Relaxed structures: CaY2Au2CuIn3

In CaY2Au2CuIn3, one Au atom in 6 was replaced by Li, Pd or Pt. All runs used one cell of 27 atoms, in which the atoms and the lattice relaxed.

CaY2Au2CuIn3 (Cm), relaxed in r2SCAN:
{"group": "Cm", "cell": {"a": 7.752, "b": 13.391, "c": 3.86, "beta": 90.01}, "sites": [["Au", "4b", 0.4009, 0.3304, 0.5001], ["Ca", "2a", 0.4948, 0.5, 0.0001], ["Cu", "2a", 0.4078, 0, 0.9998], ["In", "2a", 0.1518, 0.5, 0.5001], ["In", "4b", 0.2777, 0.1224, 0.4999], ["Y", "4b", 0.1067, 0.2963, 0.0001]]}

CaY2Au2CuIn3 (Cm), relaxed in PBEsol:
{"group": "Cm", "cell": {"a": 7.686, "b": 13.287, "c": 3.813, "beta": 90.01}, "sites": [["Au", "4b", 0.4009, 0.3306, 0.5001], ["Ca", "2a", 0.4959, 0.5, 0], ["Cu", "2a", 0.4077, 0, 0.9998], ["In", "2a", 0.1532, 0.5, 0.5001], ["In", "4b", 0.277, 0.1232, 0.4998], ["Y", "4b", 0.1062, 0.2968, 0.0001]]}

CaY2Au2CuIn3 (Cm), relaxed in HSE06:
{"group": "Cm", "cell": {"a": 7.781, "b": 13.434, "c": 3.869, "beta": 90.0}, "sites": [["Au", "4b", 0.401, 0.3305, 0.5001], ["Ca", "2a", 0.4951, 0.5, 0.0001], ["Cu", "2a", 0.4071, 0, 0.9998], ["In", "2a", 0.1525, 0.5, 0.5001], ["In", "4b", 0.2772, 0.1235, 0.4999], ["Y", "4b", 0.107, 0.2962, 0]]}

Li substituting for Au in CaY2Au2CuIn3 (Cm), 1 in 6, relaxed in r2SCAN:
27
Lattice="-3.8703 -6.683 -3.8764 3.8695 -6.6942 3.8966 -3.8708 -0.0119 7.774" pbc="T T T"
In -1.946 -6.674 -1.171
Cu -0.006 -6.679 0.708
Li -1.943 -11.161 0.77
Cu -3.852 -6.684 0.752
Au -1.94 -2.249 0.775
In -1.932 -8.432 1.671
In -1.911 -5.069 1.746
Y -0.045 -2.685 3.016
Y 0.039 -10.657 3.14
Y -3.911 -10.64 3.13
Y -3.866 -2.743 3.078
Ca -7.705 -6.741 3.917
Ca -3.857 -6.678 3.942
Ca -0.053 -6.749 3.918
Au -5.81 -8.956 4.68
Au -1.932 -8.972 4.668
Au -5.856 -4.423 4.667
Au -1.884 -4.422 4.664
In -1.946 -11.757 5.646
In -1.912 -1.638 5.588
In -1.918 -6.667 6.624
In 1.926 -6.631 6.607
Y -3.829 -9.38 6.918
Y -3.871 -3.965 6.922
Cu -0.01 -6.718 8.517
In -1.96 -8.338 9.511
In -1.95 -5.062 9.567

Li substituting for Au in CaY2Au2CuIn3 (Cm), 1 in 6, relaxed in PBEsol:
27
Lattice="-3.8202 -6.631 -3.8418 3.8195 -6.6426 3.8626 -3.8208 -0.0123 7.7053" pbc="T T T"
In -1.92 -6.623 -1.173
Cu -3.801 -6.633 0.746
Cu -0.006 -6.629 0.704
Li -1.916 -11.075 0.765
Au -1.915 -2.23 0.77
In -1.906 -8.375 1.665
In -1.887 -5.015 1.737
Y -0.041 -2.659 2.996
Y -3.857 -10.564 3.105
Y 0.036 -10.58 3.116
Y -3.818 -2.714 3.054
Ca -0.048 -6.692 3.875
Ca -3.808 -6.629 3.897
Au -5.735 -8.886 4.637
Au -1.905 -8.898 4.626
Au -5.776 -4.392 4.625
Au -1.865 -4.39 4.623
In -1.888 -1.639 5.548
In -1.92 -11.654 5.601
In 1.902 -6.583 6.542
In -1.895 -6.618 6.55
Y -3.783 -9.304 6.862
Y -3.822 -3.941 6.867
Ca -3.789 -0.055 7.717
Cu -0.011 -6.666 8.443
In -1.936 -8.287 9.433
In -1.925 -5.012 9.482

Li substituting for Au in CaY2Au2CuIn3 (Cm), 1 in 6, relaxed in HSE06:
27
Lattice="-3.8803 -6.7044 -3.8892 3.8796 -6.716 3.91 -3.8804 -0.0122 7.7997" pbc="T T T"
In -1.95 -6.695 -1.183
Cu -0.007 -6.701 0.715
Li -1.944 -11.198 0.772
Cu -3.859 -6.704 0.762
Au -1.945 -2.257 0.778
In -1.933 -8.467 1.688
In -1.915 -5.065 1.757
Y -0.039 -2.698 3.027
Y -3.916 -10.675 3.133
Y 0.037 -10.692 3.148
Y -3.878 -2.754 3.085
Ca -7.731 -6.758 3.93
Ca -0.047 -6.763 3.931
Ca -3.867 -6.7 3.952
Au -5.823 -8.983 4.693
Au -1.937 -9.001 4.683
Au -5.863 -4.438 4.682
Au -1.898 -4.436 4.678
In -1.917 -1.66 5.612
In -1.952 -11.779 5.671
In -1.926 -6.689 6.636
In 1.934 -6.666 6.633
Y -3.842 -9.415 6.94
Y -3.882 -3.974 6.942
Cu -0.013 -6.741 8.551
In -1.969 -8.382 9.549
In -1.954 -5.063 9.587

Pd substituting for Au in CaY2Au2CuIn3 (Cm), 1 in 6, relaxed in r2SCAN:
27
Lattice="-3.8668 -6.6759 -3.8639 3.8675 -6.6765 3.8643 -3.8665 0 7.7276" pbc="T T T"
Ca -3.875 -6.658 -3.81
In -1.931 -6.676 -1.17
Cu -3.867 -6.679 0.712
Cu 0.001 -6.674 0.723
Pd -1.931 -11.063 0.779
Au -1.932 -2.265 0.769
In -1.93 -8.341 1.697
In -1.94 -5.05 1.712
Y -3.848 -10.635 3.005
Y -0.019 -10.63 3.008
Y -3.866 -2.715 3.027
Y 0.019 -2.744 3.058
Ca -3.865 -6.688 3.9
Ca 0.007 -6.659 3.913
Au -5.794 -8.942 4.625
Au -1.939 -8.936 4.635
Au -5.773 -4.416 4.63
Au -1.96 -4.416 4.628
In -1.934 -11.718 5.58
In -1.939 -1.627 5.569
In 1.94 -6.648 6.535
In -1.941 -6.674 6.567
Y -3.887 -9.422 6.925
Y -3.866 -3.952 6.913
Cu 0.001 -6.674 8.437
In -1.931 -8.31 9.447
In -1.925 -5.046 9.482

Pd substituting for Au in CaY2Au2CuIn3 (Cm), 1 in 6, relaxed in PBEsol:
27
Lattice="-3.8229 -6.6217 -3.8291 3.8236 -6.6221 3.8291 -3.8227 0.0002 7.6577" pbc="T T T"
In -1.906 -6.624 -1.169
Ca -0.006 -13.223 0.046
Cu -3.824 -6.627 0.704
Cu 0.001 -6.62 0.72
Pd -1.909 -10.976 0.771
Au -1.909 -2.243 0.762
In -1.909 -8.282 1.687
In -1.921 -4.998 1.701
Y -3.806 -10.555 2.979
Y -0.017 -10.549 2.98
Y -3.823 -2.684 3.002
Y 0.018 -2.718 3.035
Ca -3.822 -6.636 3.855
Ca 0.007 -6.601 3.87
Au -5.727 -8.868 4.586
Au -1.919 -8.862 4.591
Au -5.703 -4.382 4.588
Au -1.942 -4.382 4.586
In -1.91 -11.611 5.532
In -1.92 -1.625 5.526
In -1.922 -6.62 6.495
In 1.919 -6.594 6.465
Y -3.841 -9.342 6.869
Y -3.822 -3.925 6.858
Cu 0.002 -6.617 8.358
In -1.905 -8.251 9.368
In -1.902 -4.995 9.401

Pd substituting for Au in CaY2Au2CuIn3 (Cm), 1 in 6, relaxed in HSE06:
27
Lattice="-3.8743 -6.6995 -3.879 3.8752 -6.7008 3.8805 -3.8739 -0.0006 7.7587" pbc="T T T"
In -1.934 -6.699 -1.18
Ca -0.009 -13.378 0.055
Cu -3.874 -6.703 0.723
Cu 0.002 -6.699 0.732
Pd -1.933 -11.105 0.784
Au -1.935 -2.273 0.773
In -1.931 -8.382 1.711
In -1.942 -5.052 1.723
Y -3.853 -10.673 3.01
Y -0.019 -10.668 3.016
Y -3.874 -2.727 3.035
Y 0.022 -2.757 3.071
Ca -3.873 -6.714 3.913
Ca 0.01 -6.678 3.929
Au -5.804 -8.973 4.645
Au -5.775 -4.432 4.649
Au -1.974 -4.432 4.646
Au -1.944 -8.968 4.654
In -1.939 -11.744 5.608
In -1.944 -1.649 5.595
In -1.948 -6.698 6.586
In 1.947 -6.677 6.561
Y -3.875 -3.964 6.94
Y -3.896 -9.46 6.954
Cu 0 -6.7 8.476
In -1.935 -8.356 9.49
In -1.927 -5.05 9.517

Pt substituting for Au in CaY2Au2CuIn3 (Cm), 1 in 6, relaxed in r2SCAN:
27
Lattice="-3.8649 -6.68 -3.8657 3.8652 -6.6751 3.8569 -3.8645 0.0052 7.722" pbc="T T T"
In -1.928 -6.681 -1.173
Ca -0.019 -13.324 0.048
Cu -3.872 -6.682 0.7
Cu 0.003 -6.676 0.724
Pt -1.93 -11.048 0.777
Au -1.929 -2.27 0.765
In -1.931 -8.314 1.709
In -1.944 -5.044 1.702
Y -3.829 -10.641 2.974
Y -0.037 -10.633 2.976
Y -3.864 -2.711 3.02
Y 0.039 -2.759 3.073
Ca -3.867 -6.689 3.894
Ca 0.023 -6.642 3.909
Au -5.791 -8.942 4.613
Au -1.941 -8.932 4.629
Au -5.762 -4.416 4.623
Au -1.967 -4.417 4.621
In -1.932 -11.714 5.566
In -1.944 -1.624 5.571
In 1.94 -6.662 6.52
In -1.944 -6.679 6.553
Y -3.903 -9.434 6.934
Y -3.862 -3.951 6.912
Cu 0.005 -6.665 8.42
In -1.921 -8.306 9.435
In -1.919 -5.041 9.458

Pt substituting for Au in CaY2Au2CuIn3 (Cm), 1 in 6, relaxed in PBEsol:
27
Lattice="-3.8204 -6.6271 -3.8315 3.8208 -6.6225 3.8233 -3.8201 0.0049 7.6544" pbc="T T T"
In -1.904 -6.63 -1.172
Ca -0.017 -13.217 0.041
Cu -3.827 -6.63 0.695
Cu 0.003 -6.624 0.72
Pt -1.907 -10.966 0.769
Au -1.906 -2.249 0.758
In -1.909 -8.258 1.7
In -1.924 -4.993 1.694
Y -3.788 -10.563 2.952
Y -0.033 -10.554 2.953
Y 0.036 -2.732 3.05
Ca -3.823 -6.637 3.85
Ca 0.021 -6.589 3.867
Au -5.724 -8.87 4.575
Au -1.92 -8.861 4.587
Au -5.693 -4.383 4.583
Au -1.948 -4.384 4.581
In -1.909 -11.611 5.521
In -1.924 -1.623 5.528
In -1.924 -6.627 6.485
In 1.918 -6.61 6.454
Y 0 -9.305 6.819
Y -3.855 -9.354 6.877
Y -3.818 -3.926 6.858
Cu 0.005 -6.612 8.346
In -1.897 -8.251 9.358
In -1.897 -4.991 9.38

Pt substituting for Au in CaY2Au2CuIn3 (Cm), 1 in 6, relaxed in HSE06:
27
Lattice="-3.8719 -6.7035 -3.8815 3.8723 -6.6979 3.8712 -3.8713 0.0061 7.7519" pbc="T T T"
In -1.93 -6.704 -1.183
Ca -0.019 -13.367 0.046
Cu -3.88 -6.704 0.708
Cu 0.005 -6.7 0.734
Pt -1.932 -11.087 0.78
Au -1.931 -2.277 0.767
In -1.935 -8.358 1.719
In -1.948 -5.046 1.711
Y -3.834 -10.677 2.974
Y -0.04 -10.667 2.978
Y -3.872 -2.721 3.026
Y 0.043 -2.773 3.087
Ca -3.875 -6.714 3.904
Ca 0.024 -6.663 3.922
Au -5.8 -8.972 4.63
Au -1.946 -8.962 4.646
Au -5.766 -4.432 4.641
Au -1.978 -4.433 4.637
In -1.938 -11.737 5.59
In -1.95 -1.645 5.597
In 1.945 -6.685 6.537
In -1.95 -6.703 6.571
Y -3.869 -3.963 6.939
Y -3.913 -9.47 6.965
Cu 0.005 -6.687 8.454
In -1.922 -8.35 9.475
In -1.921 -5.041 9.499
